Relaxed structures: Ag2ZnSnS4

Hydrostatic pressure was applied to Ag2ZnSnS4. The atoms and the lattice relaxed at each pressure.

Ag2ZnSnS4 (I-42m), relaxed in HSE06 (VASP):
{"group": "I-42m", "cell": {"a": 5.51, "c": 12.215}, "sites": [["Ag", "4d", 0, 0.5, 0.25], ["S", "8i", 0.2468, 0.2468, 0.1138], ["Sn", "2b", 0, 0, 0.5], ["Zn", "2a", 0, 0, 0]]}

Ag2ZnSnS4 (I-42m), relaxed in vdW-DF2 (VASP):
{"group": "I-42m", "cell": {"a": 5.692, "c": 12.658}, "sites": [["Ag", "4d", 0, 0.5, 0.25], ["S", "8i", 0.2446, 0.2446, 0.114], ["Sn", "2b", 0, 0, 0.5], ["Zn", "2a", 0, 0, 0]]}

Ag2ZnSnS4 (I-42m), relaxed in LDA (GPAW):
{"group": "I-42m", "cell": {"a": 5.418, "c": 11.7}, "sites": [["Ag", "4d", 0, 0.5, 0.25], ["S", "8i", 0.2414, 0.2414, 0.1182], ["Sn", "2b", 0, 0, 0.5], ["Zn", "2a", 0, 0, 0]]}

Ag2ZnSnS4 (I-42m), at 1.5 GPa, relaxed in HSE06 (VASP):
{"group": "I-42m", "cell": {"a": 5.46, "c": 12.143}, "sites": [["Ag", "4d", 0, 0.5, 0.25], ["S", "8i", 0.246, 0.246, 0.1143], ["Sn", "2b", 0, 0, 0.5], ["Zn", "2a", 0, 0, 0]]}

Ag2ZnSnS4 (I-42m), at 1.5 GPa, relaxed in PBEsol (Quantum ESPRESSO):
{"group": "I-42m", "cell": {"a": 5.418, "c": 11.829}, "sites": [["Ag", "4d", 0, 0.5, 0.25], ["S", "8i", 0.242, 0.242, 0.1179], ["Sn", "2b", 0, 0, 0.5], ["Zn", "2a", 0, 0, 0]]}

Ag2ZnSnS4 (I-42m), at 1.5 GPa, relaxed in r2SCAN (VASP):
{"group": "I-42m", "cell": {"a": 5.433, "c": 12.122}, "sites": [["Ag", "4d", 0, 0.5, 0.25], ["S", "8i", 0.2437, 0.2437, 0.1151], ["Sn", "2b", 0, 0, 0.5], ["Zn", "2a", 0, 0, 0]]}

Ag2ZnSnS4 (I-42m), at 1.5 GPa, relaxed in vdW-DF2 (VASP):
{"group": "I-42m", "cell": {"a": 5.623, "c": 12.576}, "sites": [["Ag", "4d", 0, 0.5, 0.25], ["S", "8i", 0.2439, 0.2439, 0.1144], ["Sn", "2b", 0, 0, 0.5], ["Zn", "2a", 0, 0, 0]]}

Ag2ZnSnS4 (I-42m), at 3 GPa, relaxed in HSE06 (VASP):
{"group": "I-42m", "cell": {"a": 5.413, "c": 12.085}, "sites": [["Ag", "4d", 0, 0.5, 0.25], ["S", "8i", 0.2453, 0.2453, 0.1147], ["Sn", "2b", 0, 0, 0.5], ["Zn", "2a", 0, 0, 0]]}

Ag2ZnSnS4 (I-42m), at 3 GPa, relaxed in PBEsol (Quantum ESPRESSO):
{"group": "I-42m", "cell": {"a": 5.374, "c": 11.795}, "sites": [["Ag", "4d", 0, 0.5, 0.25], ["S", "8i", 0.2414, 0.2414, 0.1181], ["Sn", "2b", 0, 0, 0.5], ["Zn", "2a", 0, 0, 0]]}

Ag2ZnSnS4 (I-42m), at 3 GPa, relaxed in r2SCAN (VASP):
{"group": "I-42m", "cell": {"a": 5.388, "c": 12.073}, "sites": [["Ag", "4d", 0, 0.5, 0.25], ["S", "8i", 0.2431, 0.2431, 0.1154], ["Sn", "2b", 0, 0, 0.5], ["Zn", "2a", 0, 0, 0]]}

Ag2ZnSnS4 (I-42m), at 3 GPa, relaxed in vdW-DF2 (VASP):
{"group": "I-42m", "cell": {"a": 5.56, "c": 12.514}, "sites": [["Ag", "4d", 0, 0.5, 0.25], ["S", "8i", 0.2433, 0.2433, 0.1147], ["Sn", "2b", 0, 0, 0.5], ["Zn", "2a", 0, 0, 0]]}

Ag2ZnSnS4 (I-42m), at 4.5 GPa, relaxed in HSE06 (VASP):
{"group": "I-42m", "cell": {"a": 5.372, "c": 12.034}, "sites": [["Ag", "4d", 0, 0.5, 0.25], ["S", "8i", 0.2447, 0.2447, 0.1151], ["Sn", "2b", 0, 0, 0.5], ["Zn", "2a", 0, 0, 0]]}

Ag2ZnSnS4 (I-42m), at 4.5 GPa, relaxed in PBEsol (Quantum ESPRESSO):
{"group": "I-42m", "cell": {"a": 5.331, "c": 11.773}, "sites": [["Ag", "4d", 0, 0.5, 0.25], ["S", "8i", 0.241, 0.241, 0.1182], ["Sn", "2b", 0, 0, 0.5], ["Zn", "2a", 0, 0, 0]]}

Ag2ZnSnS4 (I-42m), at 4.5 GPa, relaxed in r2SCAN (VASP):
{"group": "I-42m", "cell": {"a": 5.345, "c": 12.037}, "sites": [["Ag", "4d", 0, 0.5, 0.25], ["S", "8i", 0.2425, 0.2425, 0.1158], ["Sn", "2b", 0, 0, 0.5], ["Zn", "2a", 0, 0, 0]]}

Ag2ZnSnS4 (I-42m), at 4.5 GPa, relaxed in vdW-DF2 (VASP):
{"group": "I-42m", "cell": {"a": 5.504, "c": 12.466}, "sites": [["Ag", "4d", 0, 0.5, 0.25], ["S", "8i", 0.2427, 0.2427, 0.115], ["Sn", "2b", 0, 0, 0.5], ["Zn", "2a", 0, 0, 0]]}

Ag2ZnSnS4 (I-42m), at 6 GPa, relaxed in HSE06 (VASP):
{"group": "I-42m", "cell": {"a": 5.33, "c": 11.999}, "sites": [["Ag", "4d", 0, 0.5, 0.25], ["S", "8i", 0.2442, 0.2442, 0.1154], ["Sn", "2b", 0, 0, 0.5], ["Zn", "2a", 0, 0, 0]]}

Ag2ZnSnS4 (I-42m), at 6 GPa, relaxed in PBEsol (Quantum ESPRESSO):
{"group": "I-42m", "cell": {"a": 5.29, "c": 11.759}, "sites": [["Ag", "4d", 0, 0.5, 0.25], ["S", "8i", 0.2405, 0.2405, 0.1183], ["Sn", "2b", 0, 0, 0.5], ["Zn", "2a", 0, 0, 0]]}

Ag2ZnSnS4 (I-42m), at 6 GPa, relaxed in r2SCAN (VASP):
{"group": "I-42m", "cell": {"a": 5.304, "c": 12.01}, "sites": [["Ag", "4d", 0, 0.5, 0.25], ["S", "8i", 0.242, 0.242, 0.116], ["Sn", "2b", 0, 0, 0.5], ["Zn", "2a", 0, 0, 0]]}

Ag2ZnSnS4 (I-42m), at 6 GPa, relaxed in vdW-DF2 (VASP):
{"group": "I-42m", "cell": {"a": 5.452, "c": 12.429}, "sites": [["Ag", "4d", 0, 0.5, 0.25], ["S", "8i", 0.2422, 0.2422, 0.1152], ["Sn", "2b", 0, 0, 0.5], ["Zn", "2a", 0, 0, 0]]}

Ag2ZnSnS4 (I-42m), at 6 GPa, relaxed in LDA (GPAW):
{"group": "I-42m", "cell": {"a": 5.257, "c": 11.594}, "sites": [["Ag", "4d", 0, 0.5, 0.25], ["S", "8i", 0.2396, 0.2396, 0.1187], ["Sn", "2b", 0, 0, 0.5], ["Zn", "2a", 0, 0, 0]]}
